Crystal record: WVCN (I-4m2)

WVCN was derived from WMoCN (I-4m2; itself made from TiNbN2 by substitution) by replacing Mo by Cr, then replacing Cr by V.

The geometry is from PBEsol (Quantum ESPRESSO, 50 Ry cutoff) under symmetry constraints. Single-point runs followed with LAK (VASP). Values from the machine-learned potential PET-OMat-S follow a separate relaxation.

Computing times, on virtual CPUs of a shared server
Method | k-points | One run
PBEsol (Quantum ESPRESSO) | 12×12×12 | 4.4 min on 16 CPUs
LAK (VASP) | 12×12×12 | not given
PET-OMat-S | n/a | under 1 s on 1 CPU
One run is the wall time to compute the 8-atom cell from scratch, at fixed geometry with those k-points, plus any analysis of its bands, orbitals and charges, which differs between methods.

A machine-learned potential finds that this structure, once disturbed, distorts and gains at least 40 meV per atom. The density of states is a broadened average over interpolated bands, and can be 20% or more from the value at the Fermi level itself. The formation energy's elemental references include diamond-cubic C. The spins were started parallel, and another order may lie lower.

Method | Formation energy (eV/atom) | Spin moment per atom (μB) | Volume per atom (Å³) | Density of states at E_F (states/eV per atom)
PBEsol | −0.408 | 0.04 | 9.42 | 0.65
PET-OMat-S | −0.320 | n/a | 9.71 | n/a
LAK | n/a | 0.26 | n/a | 0.64

It has no band gap in PBEsol, and the states at the Fermi level are mainly V d and W d.

At 0 K, PET-OMat-S finds it unstable, with imaginary vibration at the zone centre (down to 235i cm⁻¹).

{"space_group": "I-4m2 (No. 119)", "abc_angstrom": [4.219, 4.219, 8.467], "angles": [90, 90, 90], "sites": [["C", "4f", 0, 0.5, 0.0056], ["N", "4e", 0, 0, 0.2456], ["V", "2a", 0, 0, 0], ["V", "2c", 0, 0.5, 0.25], ["W", "2d", 0.5, 0, 0.25], ["W", "2b", 0, 0, 0.5]]}